Crystal record: Bi2RuTiO6 (C2/m)

This crystal was derived from Bi2RuFeO6 (C2/m; itself made from BiFeO3 by substitution) by replacing Fe by Ti.

Method
Structure relaxed by PBEsol in the program VASP. Relaxed separately: the machine-learned potential MACE-MPA-0.

Computing times, on virtual CPUs of a shared Intel Xeon server
Method | k-points | One run
PBEsol (VASP) | 9×9×4 | 91 s on 4 CPUs
TPSS (VASP) | 9×9×4 | 6.3 min on 6 CPUs
HSE06 (VASP) | 5×5×2 | 11 min on 16 CPUs
MACE-MPA-0 | n/a | under 1 s on 1 CPU
One run is the wall time to compute the 10-atom cell from scratch, at fixed geometry with those k-points, plus any analysis of its bands, orbitals and charges, which differs between methods.

A machine-learned potential finds that this structure, once disturbed, distorts and gains at least 132 meV per atom. The density of states is a broadened average over interpolated bands, and can be 20% or more from the value at the Fermi level itself.

Structure
The crystal is monoclinic (C2/m). Its primitive cell in extended XYZ format, in Å:
10
Lattice="2.9215 -2.7148 -0.0919 2.9215 2.7148 -0.0919 -0.333 0 7.7519" pbc="T T T"
O 1.294 -1.357 3.83
O 1.294 1.357 3.83
O 2.434 0 5.743
O 1.461 -1.357 -0.046
O 1.461 1.357 -0.046
O 3.076 0 1.825
Ti 2.922 0 -0.092
Ru 2.755 0 3.784
Bi 0.12 0 5.665
Bi 5.39 0 1.903

Properties
Property | PBEsol | MACE-MPA-0
Formation energy (eV/atom) | −1.516 | n/a
Volume per atom (Å³) | 12.28 | 12.97
Density of states at E_F (states/eV per atom) | 0.39 | n/a

It has no band gap in PBEsol.

Stability
At 0 K, MACE-MPA-0 finds it unstable against strain.